Ga3AlN3P (Imm2)

Ga3AlN3P was modelled from Ga3AlN3P (R3m; itself made from Ga3AlN4 by substitution) by rearranging the N and P atoms into a pattern of space group Cm.

We optimised the atoms and lattice with plane-wave r2SCAN in VASP, keeping the symmetry. We then ran the hybrid HSE06 (VASP) on the result. For comparison we relaxed it with PBEsol (VASP) and the machine-learned potential MACE-MPA-0+D3(BJ).

Computing times, on virtual CPUs of a shared Intel Xeon server
Method | k-points | One run
r2SCAN (VASP) | 5×5×5 | 6.8 min on 2 CPUs
PBEsol (VASP) | 5×5×5 | 3.3 min on 2 CPUs
mBJ (VASP) | 5×5×5 | 6.4 min on 2 CPUs
HLE17 (VASP) | 5×5×5 | 8.1 min on 2 CPUs
HSE12 (VASP) | 3×3×3 | 8.3 min on 16 CPUs
HSE06 (VASP) | 3×3×3 | 7.8 min on 16 CPUs
MACE-MPA-0+D3(BJ) | n/a | under 1 s on 1 CPU
One run is the wall time to compute the 16-atom cell from scratch, at fixed geometry with those k-points, plus any analysis of its bands, orbitals and charges, which differs between methods.

The formation energy's elemental references include orthorhombic P.

data_Ga3AlN3P
_symmetry_space_group_name_H-M 'Imm2'
_symmetry_Int_Tables_number 44
_cell_length_a 6.678
_cell_length_b 6.706
_cell_length_c 9.465
_cell_angle_alpha 90
_cell_angle_beta 90
_cell_angle_gamma 90
loop_
_atom_site_label
_atom_site_fract_x
_atom_site_fract_y
_atom_site_fract_z
N1 0 0.2448 0.6219
N2 0 0.2445 0.1237
N3 0.2446 0 0.3767
P1 0.2457 0 0.8738
Al1 0 0 0.0293
Al2 0 0 0.4987
Ga1 0.2509 0.2294 0.24
Ga2 0.5 0 0.4985
Ga3 0.5 0 0.0212

Method | Band gap (eV) | Formation energy (eV/atom) | Volume per atom (Å³) | Bulk modulus (GPa)
r2SCAN | 0.00 | −0.578 | 13.24 | n/a
HSE06 | 0.30 | n/a | n/a | n/a
PBEsol | 0.00 | −0.501 | 13.19 | n/a
MACE-MPA-0+D3(BJ) | n/a | −0.529 | 13.08 | 115

It has no band gap in r2SCAN. The hybrid HSE12 in the program VASP disagrees on the band gap, giving 0.58 eV.

At 0 K, MACE-MPA-0+D3(BJ) finds no imaginary vibration at the zone centre. In r2SCAN another ordering, of space group R3m, lies 26 meV/atom lower.